Relaxed structures: MnAl2Si

In MnAl2Si, every Si atom was replaced by Ge, Sn or Pb. Each began in the structure of MnAl2Si, and the atoms and the lattice relaxed within its symmetry.

MnAl2Si (P63/mmc), relaxed in PBEsol (VASP):
{"group": "P6_3/mmc", "cell": {"a": 3.971, "c": 7.937}, "sites": [["Al", "4f", "1/3", "2/3", 0.5795], ["Mn", "2c", "1/3", "2/3", 0.25], ["Si", "2b", 0, 0, 0.25]]}

MnAl2Si (P63/mmc), relaxed in r2SCAN (GPAW):
{"group": "P6_3/mmc", "cell": {"a": 3.977, "c": 7.959}, "sites": [["Al", "4f", "1/3", "2/3", 0.5798], ["Mn", "2c", "1/3", "2/3", 0.25], ["Si", "2b", 0, 0, 0.25]]}

MnAl2Ge (P63/mmc), relaxed in r2SCAN (GPAW):
{"group": "P6_3/mmc", "cell": {"a": 4.079, "c": 7.954}, "sites": [["Al", "4f", "1/3", "2/3", 0.5759], ["Ge", "2b", 0, 0, 0.25], ["Mn", "2c", "1/3", "2/3", 0.25]]}

MnAl2Sn (P63/mmc), unstable to distortion according to a learned potential, relaxed in r2SCAN (GPAW):
{"group": "P6_3/mmc", "cell": {"a": 4.35, "c": 7.943}, "sites": [["Al", "4f", "1/3", "2/3", 0.5682], ["Mn", "2c", "1/3", "2/3", 0.25], ["Sn", "2b", 0, 0, 0.25]]}

MnAl2Pb (P63/mmc), spin-polarized, unstable to distortion according to a learned potential, relaxed in r2SCAN (GPAW) (doubtful):
{"group": "P6_3/mmc", "cell": {"a": 4.739, "c": 8.121}, "sites": [["Al", "4f", "1/3", "2/3", 0.5687], ["Mn", "2c", "1/3", "2/3", 0.25], ["Pb", "2b", 0, 0, 0.25]]}

MnAl2Ge (P63/mmc), held on the lattice of MnAl2Si, relaxed in PBEsol (VASP):
{"group": "P6_3/mmc", "cell": {"a": 3.971, "c": 7.937}, "sites": [["Al", "4f", "1/3", "2/3", 0.577], ["Ge", "2b", 0, 0, 0.25], ["Mn", "2c", "1/3", "2/3", 0.25]]}

MnAl2Ge (P63/mmc), held on the lattice of MnAl2Si, relaxed in r2SCAN (GPAW):
{"group": "P6_3/mmc", "cell": {"a": 3.977, "c": 7.959}, "sites": [["Al", "4f", "1/3", "2/3", 0.5771], ["Ge", "2b", 0, 0, 0.25], ["Mn", "2c", "1/3", "2/3", 0.25]]}
